Monoclinic Ca2AgAuP2 from first principles

Ca2AgAuP2 was derived from CaAuP (P63/mmc) by replacing 50% of the Au by Ag in an ordered pattern.

How was it computed?
We optimised the atoms and lattice with plane-wave r2SCAN in our DFT code, keeping the symmetry. We then ran mBEEF (VASP) on the result. For comparison we relaxed it with PBEsol (our DFT code) and the machine-learned potential PET-MAD-S 1.6.

Computing times, on virtual CPUs of a shared AMD EPYC server
Method | k-points | One run
r2SCAN (our DFT code) | 8×8×8 | 2.4 min on 2 CPUs
PBEsol (our DFT code) | 8×8×8 | 1.8 min on 2 CPUs
r2SCAN+D4 (VASP) | 8×8×8 | not given
mBEEF (VASP) | 8×8×8 | not given
HSE06 (our DFT code) | 8×8×8 | 75 s on 16 CPUs
HISS (our DFT code) | 8×8×8 | 73 s on 16 CPUs
PET-MAD-S 1.6 | n/a | under 1 s on 1 CPU
One run is the wall time to compute the 12-atom cell from scratch, at fixed geometry with those k-points, plus any analysis of its bands, orbitals and charges, which differs between methods.

The formation energy's elemental references include orthorhombic P. mBEEF is a meta-GGA that was fitted to molecules, solids and adsorption together. The density of states is a broadened average over interpolated bands, and can be 20% or more from the value at the Fermi level itself.

What does the calculation predict?
Property | r2SCAN | PBEsol | PET-MAD-S 1.6 | mBEEF
Formation energy (eV/atom) | −0.929 | −0.853 | −0.927 | n/a
Volume per atom (Å³) | 20.81 | 20.21 | 20.85 | n/a
Bulk modulus (GPa) | n/a | n/a | 68 | n/a
Density of states within 0.4 eV of E_F (states/eV per atom) | 0.13 | 0.21 | n/a | 0.08

It has no band gap in r2SCAN.

What is known of its stability?
At 0 K, r2SCAN finds no imaginary vibration at the zone centre. Its r2SCAN energy of mixing from CaAuP and CaAgP in the P63/mmc structure is +5 meV/atom.

Where are the atoms?
data_Ca2AgAuP2
_symmetry_space_group_name_H-M 'C2/m'
_symmetry_Int_Tables_number 12
_cell_length_a 17.33
_cell_length_b 4.295
_cell_length_c 7.422
_cell_angle_alpha 90
_cell_angle_beta 115.31
_cell_angle_gamma 90
loop_
_atom_site_label
_atom_site_fract_x
_atom_site_fract_y
_atom_site_fract_z
P1 0.6276 0 0.2936
P2 0.1224 0 0.7902
Ca1 0 0 0
Ca2 0 0.5 0.5
Ca3 0.2487 0 0.2444
Ag1 0.1262 0 0.4594
Au1 0.3758 0 0.044